Computed properties of SrIrZn2 (R3m)

The starting structure is a calculated one from the Alexandria database (agm003181424).

How was it computed?
Structure relaxed by r2SCAN in our DFT code. Relaxed separately: the hybrid HSE06 (our DFT code), PBEsol (our DFT code) and the machine-learned potential SevenNet-l3i5.

Computing times, on virtual CPUs of a shared AMD EPYC server
Method | k-points | One run
r2SCAN (our DFT code) | 9×9×9 | 46 s on 1 CPU
r2SCAN (GPAW) | 9×9×9 | not given
PBEsol (our DFT code) | 9×9×9 | 31 s on 1 CPU
SCAN (VASP) | 9×9×9 | not given
HSE06 (our DFT code) | 7×7×7 | 1.7 min on 2 CPUs
HSE12s (our DFT code) | 7×7×7 | 2.1 min on 2 CPUs
SevenNet-l3i5 | n/a | under 1 s on 1 CPU
One run is the wall time to compute the 4-atom cell from scratch, at fixed geometry with those k-points, plus any analysis of its bands, orbitals and charges, which differs between methods.

HSE06 tends to make a metal's bands too wide and its moments too large, so a GGA is often nearer to measurement. The density of states is a broadened average over interpolated bands, and can be 20% or more from the value at the Fermi level itself.

What does the calculation predict?
Formation energy (eV/atom): r2SCAN gives −0.344, HSE06 gives −0.305, PBEsol gives −0.244, SevenNet-l3i5 gives −0.367
Volume per atom (Å³): r2SCAN gives 22.12, HSE06 gives 22.54, PBEsol gives 21.60, SevenNet-l3i5 gives 22.60
Bulk modulus (GPa): HSE06 gives 63, PBEsol gives 68, SevenNet-l3i5 gives 64
Density of states at E_F (states/eV per atom): r2SCAN gives 0.46, HSE06 gives 0.35, PBEsol gives 0.48
Shear modulus (GPa): HSE06 gives 23, PBEsol gives 26, SevenNet-l3i5 gives 19
Debye temperature from elasticity (K): HSE06 gives 207, PBEsol gives 216, SevenNet-l3i5 gives 186
Highest phonon at Γ (cm⁻¹): r2SCAN gives 227, HSE06 gives 223, PBEsol gives 232, SevenNet-l3i5 gives 224

It has no band gap in r2SCAN. It has none in HSE06 or HSE12s either.

What is known of its stability?
At 0 K, r2SCAN finds no imaginary vibration at the zone centre.

Where are the atoms?
{"space_group": "R3m (No. 160, hexagonal axes)", "abc_angstrom": [4.356, 4.356, 16.153], "angles": [90, 90, 120], "sites": [["Zn", "3a", 0, 0, 0.522], ["Zn", "3a", 0, 0, 0.8129], ["Sr", "3a", 0, 0, 0.0002], ["Ir", "3a", 0, 0, 0.1904]]}